Relaxed structures: Sc8CS4

The amount of Zr in Sc8CS4 was varied, by putting it in place of one Sc atom (4-fold site) in cells of 52 and 13 atoms. In each cell the atoms and the lattice relaxed.

Sc8CS4 (R-3m), relaxed in HSE06:
{"group": "R-3m", "cell": {"a": 7.035, "c": 17.166}, "sites": [["C", "3a", 0, 0, 0], ["S", "3b", 0, 0, 0.5], ["S", "9d", 0, 0.5, 0.5], ["Sc", "6c", 0, 0, 0.2516], ["Sc", "18h", 0.0202, 0.5101, 0.7407]]}

Sc8CS4 (R-3m), relaxed in HSE12s:
{"group": "R-3m", "cell": {"a": 7.028, "c": 17.186}, "sites": [["C", "3a", 0, 0, 0], ["S", "3b", 0, 0, 0.5], ["S", "9d", 0, 0.5, 0.5], ["Sc", "6c", 0, 0, 0.2517], ["Sc", "18h", 0.0197, 0.5098, 0.7407]]}

Zr substituting for Sc (4-fold site) in Sc8CS4 (R-3m), 3.12% Zr, relaxed in r2SCAN:
52
Lattice="0.0009 8.1404 5.7362 -7.0493 -4.071 5.7362 7.0571 -4.0744 5.7434" pbc="T T T"
S 0.002 -2.032 2.873
S 1.761 1.014 2.873
Sc -0.024 0.014 4.357
Sc -5.385 -3.111 4.46
Sc -1.66 -3.108 4.462
Sc 1.666 -3.11 4.464
Sc 5.396 -3.115 4.46
Sc -3.518 0.112 4.453
Sc 3.526 0.112 4.464
Sc -1.856 2.991 4.453
Sc 1.861 2.991 4.462
Sc 0.001 6.219 4.46
C 0 -4.065 5.74
C -3.522 2.033 5.735
C 3.521 2.033 5.74
Sc 0.007 -2.142 7.022
Zr -1.853 1.07 6.999
Sc 1.859 1.065 7.022
Sc -3.52 -2.023 7.136
Sc 3.524 -2.035 7.129
Sc -0.009 4.06 7.136
S 0.008 -6.109 8.61
S 3.53 -6.107 8.61
S -1.759 -3.054 8.608
S 1.769 -3.057 8.609
S 5.291 -3.055 8.589
S -3.534 -0.006 8.618
S 0.02 -0.011 8.639
S 3.532 -0.004 8.609
S 7.054 -0.004 8.61
S 5.295 3.047 8.61
S -1.762 3.064 8.618
S 1.766 3.05 8.608
Sc 0.005 -4.071 10.085
Sc -3.518 2.031 10.063
Sc 3.528 2.031 10.085
Sc -1.862 -1.08 10.198
Sc 1.884 -1.088 10.205
Sc 0.004 2.152 10.198
C -7.047 4.068 11.47
Sc -5.384 3.108 12.748
Sc 0.016 -6.225 12.753
Sc -1.859 -2.999 12.753
Sc 1.878 -3.014 12.757
Sc -3.519 -0.122 12.756
Sc 3.549 -0.119 12.757
Sc -1.654 3.109 12.756
Sc 1.668 3.109 12.753
Sc 5.399 3.098 12.753
Sc 0.005 -0.003 12.87
S 1.771 -1.023 14.34
S -3.521 2.033 14.34

Zr substituting for Sc (4-fold site) in Sc8CS4 (R-3m), 3.12% Zr, relaxed in PBEsol:
52
Lattice="0.0017 8.0637 5.6486 -6.9825 -4.0333 5.6486 6.9874 -4.0342 5.654" pbc="T T T"
S 0.002 -2.012 2.828
S 1.744 1.004 2.828
Sc -0.019 0.011 4.289
Sc -5.332 -3.08 4.376
Sc -1.648 -3.074 4.378
Sc 1.652 -3.078 4.38
Sc 5.339 -3.082 4.376
Sc -3.485 0.106 4.37
Sc 3.492 0.109 4.38
Sc -1.834 2.965 4.37
Sc 1.839 2.964 4.378
Sc 0.001 6.158 4.376
C -3.484 2.011 5.648
C 0 -4.027 5.652
C 3.487 2.013 5.652
Sc 0.004 -2.119 6.929
Zr -1.836 1.06 6.923
Sc 1.837 1.056 6.929
Sc -3.489 -2.008 7.026
Sc 3.492 -2.016 7.021
Sc -0.005 4.025 7.026
S 0.005 -6.05 8.476
S 3.494 -6.048 8.477
S -1.744 -3.026 8.476
S 1.751 -3.027 8.476
S 5.24 -3.025 8.462
S -3.505 -0.009 8.486
S 0.021 -0.012 8.504
S 3.498 -0.003 8.476
S 6.985 -0.001 8.477
S -1.745 3.04 8.486
S 1.749 3.023 8.476
S 5.242 3.021 8.476
Sc 0.005 -4.032 9.929
Sc -3.483 2.011 9.909
Sc 3.494 2.012 9.929
Sc -1.842 -1.066 10.024
Sc 1.86 -1.074 10.034
Sc 0.002 2.128 10.024
C -6.978 4.029 11.295
Sc 0.011 -6.162 12.571
Sc -1.84 -2.971 12.572
Sc 1.853 -2.985 12.576
Sc -3.488 -0.116 12.573
Sc 3.511 -0.112 12.576
Sc -5.33 3.077 12.567
Sc -1.644 3.079 12.573
Sc 1.653 3.079 12.572
Sc 5.341 3.072 12.571
Sc 0.004 -0.002 12.67
S 1.752 -1.012 14.12
S -3.488 2.014 14.121

Zr substituting for Sc (4-fold site) in Sc8CS4 (R-3m), 3.12% Zr, relaxed in HSE06:
52
Lattice="0.0006 8.1176 5.7187 -7.0298 -4.0593 5.7187 7.0394 -4.0642 5.7271" pbc="T T T"
S 0.003 -2.026 2.867
S 1.756 1.01 2.867
Sc -0.028 0.016 4.331
Sc -5.375 -3.106 4.448
Sc -1.649 -3.102 4.448
Sc 5.389 -3.111 4.445
Sc -3.506 0.121 4.442
Sc -1.858 2.976 4.442
Sc 1.862 2.979 4.448
Sc 0.002 6.208 4.448
Sc 1.657 -3.106 4.452
Sc 3.518 0.118 4.452
C 0 -4.054 5.723
C 3.511 2.028 5.723
Sc 0.01 -2.144 7.003
Zr -1.856 1.072 6.986
Sc 1.862 1.064 7.003
Sc -3.51 -2.016 7.129
Sc 3.513 -2.028 7.121
Sc -0.009 4.048 7.129
S 0.011 -6.093 8.586
S 3.521 -6.09 8.587
S 1.766 -3.051 8.584
S -1.753 -3.046 8.582
S 5.277 -3.047 8.561
S -3.526 -0.007 8.593
S 0.021 -0.012 8.61
S 3.525 -0.004 8.584
S 7.035 -0.005 8.587
S 1.761 3.041 8.582
S 5.282 3.037 8.586
S -1.757 3.057 8.593
Sc 0.005 -4.06 10.041
Sc -3.509 2.026 10.014
Sc 3.519 2.026 10.041
Sc -1.86 -1.079 10.165
Sc 1.885 -1.088 10.173
Sc 0.004 2.15 10.165
C 3.52 -2.032 11.44
C -7.028 4.058 11.435
Sc 0.021 -6.214 12.716
Sc -1.858 -2.988 12.714
Sc 1.884 -3.006 12.719
Sc -3.507 -0.128 12.72
Sc 3.545 -0.129 12.719
Sc -5.373 3.102 12.708
Sc -1.642 3.102 12.72
Sc 1.659 3.103 12.714
Sc 5.392 3.089 12.716
Sc 0.003 -0.002 12.845
S 1.767 -1.02 14.293
S -3.511 2.027 14.296

Zr substituting for Sc (4-fold site) in Sc8CS4 (R-3m), 3.12% Zr, relaxed in HSE12s:
52
Lattice="-0.0001 8.1074 5.7253 -7.0212 -4.0536 5.7253 7.0321 -4.06 5.7342" pbc="T T T"
S 0.004 -2.024 2.87
S 1.755 1.009 2.87
Sc -0.029 0.017 4.341
Sc -3.502 0.117 4.448
Sc -1.853 2.974 4.448
Sc -5.365 -3.099 4.454
Sc -1.65 -3.096 4.453
Sc 1.658 -3.1 4.458
Sc 5.381 -3.106 4.452
Sc 3.514 0.114 4.458
Sc 1.857 2.977 4.453
Sc 0.001 6.196 4.454
C 0 -4.049 5.73
C 3.506 2.025 5.73
Sc 0.01 -2.136 7.01
Zr -1.848 1.067 6.992
Sc 1.855 1.06 7.01
Sc -3.505 -2.012 7.133
Sc 3.51 -2.027 7.126
Sc -0.01 4.041 7.133
S 0.012 -6.085 8.597
S 3.518 -6.083 8.596
S -1.75 -3.042 8.592
S 1.765 -3.048 8.594
S 5.272 -3.044 8.571
S -3.522 -0.006 8.602
S 0.022 -0.013 8.623
S 3.522 -0.004 8.594
S 7.027 -0.005 8.596
S 1.759 3.037 8.592
S 5.276 3.032 8.597
S -1.756 3.053 8.602
Sc -3.505 2.023 10.03
Sc 0.005 -4.055 10.057
Sc 3.514 2.023 10.057
Sc -1.855 -1.076 10.178
Sc 1.88 -1.086 10.186
Sc 0.004 2.145 10.178
C -7.019 4.053 11.448
C 3.517 -2.031 11.454
Sc 0.023 -6.204 12.73
Sc -1.852 -2.985 12.728
Sc 1.881 -3.004 12.733
Sc -3.502 -0.125 12.734
Sc 3.542 -0.127 12.733
Sc -5.364 3.097 12.722
Sc -1.643 3.096 12.734
Sc 1.659 3.096 12.728
Sc 5.384 3.082 12.73
Sc 0.004 -0.002 12.857
S 1.766 -1.02 14.311
S -3.506 2.024 14.314

Zr substituting for Sc (4-fold site) in Sc8CS4 (R-3m), 12.5% Zr, relaxed in r2SCAN:
13
Lattice="3.536 2.0181 5.7539 -3.5122 2.0278 5.7356 0.0203 -4.0713 5.7539" pbc="T T T"
Sc -0.015 0.009 4.355
Sc 0.049 -2.145 7.036
Sc 1.882 1.03 7.036
Zr -1.835 1.059 6.994
S 1.783 -3.055 8.643
S 0.032 -0.018 8.65
S 3.537 -0.017 8.643
Sc -1.835 -1.084 10.204
Sc 1.898 -1.096 10.231
Sc 0.022 2.131 10.204
C 3.551 -2.05 11.505
Sc 0.025 -0.014 12.892
S 1.797 -1.037 14.349

Zr substituting for Sc (4-fold site) in Sc8CS4 (R-3m), 12.5% Zr, relaxed in PBEsol:
13
Lattice="3.5012 2.0066 5.6553 -3.4823 2.0105 5.6422 0.0128 -4.0355 5.6553" pbc="T T T"
Sc -0.009 0.005 4.275
C -3.48 2.009 5.64
Sc 0.035 -2.122 6.932
Sc 1.855 1.031 6.932
Zr -1.825 1.054 6.913
S 1.759 -3.019 8.493
S 0.028 -0.016 8.499
S 3.494 -0.014 8.493
Sc -1.822 -1.068 10.013
Sc 1.867 -1.078 10.038
Sc 0.014 2.112 10.013
Sc 0.017 -0.01 12.675
S 1.771 -1.022 14.112

Zr substituting for Sc (4-fold site) in Sc8CS4 (R-3m), 12.5% Zr, relaxed in HSE06:
13
Lattice="3.5284 2.0056 5.7379 -3.5015 2.0216 5.7155 0.0273 -4.0585 5.7379" pbc="T T T"
Sc -0.02 0.011 4.328
Sc 0.066 -2.149 7.016
Sc 1.894 1.017 7.016
Zr -1.832 1.058 6.977
S 1.787 -3.047 8.621
S 0.036 -0.021 8.624
S 3.532 -0.024 8.621
Sc -1.83 -1.084 10.174
Sc 1.904 -1.1 10.2
Sc 0.024 2.127 10.174
C 3.543 -2.046 11.468
Sc 0.032 -0.019 12.863
S 1.801 -1.04 14.302

Zr substituting for Sc (4-fold site) in Sc8CS4 (R-3m), 12.5% Zr, relaxed in HSE12s:
13
Lattice="3.5259 2.0012 5.7429 -3.4974 2.0192 5.7189 0.0299 -4.0541 5.7429" pbc="T T T"
Sc -0.021 0.012 4.337
Sc 0.07 -2.143 7.022
Sc 1.89 1.011 7.022
Zr -1.824 1.053 6.979
S 1.788 -3.046 8.629
S 0.038 -0.022 8.632
S 3.532 -0.025 8.629
Sc -1.824 -1.082 10.181
Sc 1.902 -1.098 10.208
Sc 0.025 2.12 10.181
C 3.542 -2.045 11.478
Sc 0.036 -0.021 12.87
S 1.803 -1.041 14.313
